Relaxed structures: Pt4Pd

In Pt4Pd, a fraction x of the Pd atoms was replaced by Au. Every composition used one cell of 15 atoms with 3 of these sites, and the atoms and the lattice relaxed.

Pt4Pd (C2/m), relaxed in PBE (VASP):
{"group": "C2/m", "cell": {"a": 4.841, "b": 2.798, "c": 11.58, "beta": 98.06}, "sites": [["Pd", "2a", 0, 0, 0], ["Pt", "4i", 0.1001, 0.5, 0.8015], ["Pt", "4i", 0.1998, 0, 0.6003]]}

Pt4Au (C2/m), relaxed in PBE (VASP):
{"group": "C2/m", "cell": {"a": 4.877, "b": 2.815, "c": 11.791, "beta": 97.86}, "sites": [["Au", "2a", 0, 0, 0], ["Pt", "4i", 0.0983, 0.5, 0.7943], ["Pt", "4i", 0.1995, 0, 0.5978]]}
